Relaxed structures: Sr3Ti2SnO9

In Sr3Ti2SnO9, every Sn atom was replaced by Zr, Hf or Pb. Each began in the structure of Sr3Ti2SnO9, and the atoms and the lattice relaxed within its symmetry.

Sr3Ti2HfO9 (P4/mmm), unstable to distortion according to a learned potential, relaxed in PBE (Quantum ESPRESSO):
{"group": "P4/mmm", "cell": {"a": 4.028, "c": 11.979}, "sites": [["Hf", "1d", 0.5, 0.5, 0.5], ["O", "1c", 0.5, 0.5, 0], ["O", "2e", 0, 0.5, 0.5], ["O", "2h", 0.5, 0.5, 0.324], ["O", "4i", 0, 0.5, 0.1625], ["Sr", "1a", 0, 0, 0], ["Sr", "2g", 0, 0, 0.3217], ["Ti", "2h", 0.5, 0.5, 0.1628]]}
